Relaxed structures: Cd5Se2Te3

In Cd5Se2Te3, every Cd atom was replaced by Mg or Zn. Each began in the structure of Cd5Se2Te3, and the atoms and the lattice relaxed within its symmetry.

Cd5Se2Te3 (C2/m), unstable to distortion according to a learned potential, relaxed in r2SCAN (VASP):
{"group": "C2/m", "cell": {"a": 13.24, "b": 5.944, "c": 9.372, "beta": 134.78}, "sites": [["Cd", "2b", 0, 0.5, 0], ["Cd", "4i", 0.1143, 0, 0.4103], ["Cd", "4i", 0.1803, 0.5, 0.7696], ["Se", "4i", 0.1021, 0.5, 0.402], ["Te", "2a", 0, 0, 0], ["Te", "4i", 0.1985, 0, 0.7979]]}

Cd5Se2Te3 (C2/m), unstable to distortion according to a learned potential, relaxed in PBE (VASP):
{"group": "C2/m", "cell": {"a": 13.324, "b": 5.988, "c": 9.447, "beta": 134.72}, "sites": [["Cd", "2b", 0, 0.5, 0], ["Cd", "4i", 0.1143, 0, 0.411], ["Cd", "4i", 0.181, 0.5, 0.7691], ["Se", "4i", 0.1019, 0.5, 0.4013], ["Te", "2a", 0, 0, 0], ["Te", "4i", 0.1982, 0, 0.7984]]}

Zn5Se2Te3 (C2/m), unstable to distortion according to a learned potential, relaxed in PBE (VASP):
{"group": "C2/m", "cell": {"a": 12.544, "b": 5.631, "c": 8.906, "beta": 134.77}, "sites": [["Se", "4i", 0.1012, 0.5, 0.402], ["Te", "2a", 0, 0, 0], ["Te", "4i", 0.1998, 0, 0.7956], ["Zn", "2b", 0, 0.5, 0], ["Zn", "4i", 0.119, 0, 0.4141], ["Zn", "4i", 0.1762, 0.5, 0.7591]]}
